Relaxed structures: LiBeP

One point defect at a time was put into LiBeP: Li vacancy; P vacancy; Be interstitial. The perfect cell has 48 atoms. Its lattice was held, and the atoms relaxed.

A neutral P vacancy in LiBeP (P4/nmm), 48-atom cell, spin-polarized, relaxed in PBE (GPAW):
{"group": "I4mm", "cell": {"a": 10.226, "c": 12.033}, "sites": [["Be", "8c", 0.1195, 0.1195, 0.383], ["Be", "8c", 0.1258, 0.1258, 0.8731], ["Be", "16e", 0.1245, 0.3742, 0.3742], ["Li", "2a", 0, 0, 0.0385], ["Li", "2a", 0, 0, 0.551], ["Li", "4b", 0, 0.5, 0.0515], ["Li", "8c", 0.2497, 0.2497, 0.051], ["Li", "8d", 0, 0.2493, 0.1978], ["Li", "8d", 0, 0.2523, 0.6999], ["P", "2a", 0, 0, 0.7631], ["P", "4b", 0, 0.5, 0.2658], ["P", "8c", 0.2422, 0.2422, 0.2661], ["P", "8d", 0, 0.2492, 0.9815], ["P", "8d", 0, 0.25, 0.4859]]}

A neutral Be interstitial in LiBeP (P4/nmm), 48-atom cell, relaxed in PBE (GPAW):
{"group": "I-42m", "cell": {"a": 10.226, "c": 12.033}, "sites": [["Be", "2a", 0, 0, 0], ["Be", "4d", 0, 0.5, 0.25], ["Be", "4e", 0, 0, 0.2453], ["Be", "8i", 0.2491, 0.2491, 0.2495], ["Be", "16j", 0.0003, 0.2485, 0.2451], ["Li", "8i", 0.124, 0.124, 0.5739], ["Li", "8i", 0.151, 0.151, 0.0737], ["Li", "16j", 0.1237, 0.3721, 0.426], ["P", "8i", 0.1209, 0.1209, 0.8694], ["P", "8i", 0.1244, 0.1244, 0.3558], ["P", "16j", 0.1218, 0.3724, 0.6426]]}
